Relaxed structures: GeSe

In GeSe, every Ge atom was replaced by Sn or Pb. Each began in the structure of GeSe, and the atoms and the lattice relaxed within its symmetry.

SnSe (Fm-3m), relaxed in PBE (GPAW):
{"group": "Fm-3m", "cell": {"a": 6.051}, "sites": [["Se", "4b", 0, 0, 0.5], ["Sn", "4a", 0, 0, 0]]}

SnSe (Fm-3m), held on the lattice of GeSe, relaxed in PBE (GPAW):
{"group": "Fm-3m", "cell": {"a": 5.654}, "sites": [["Se", "4b", 0, 0, 0.5], ["Sn", "4a", 0, 0, 0]]}
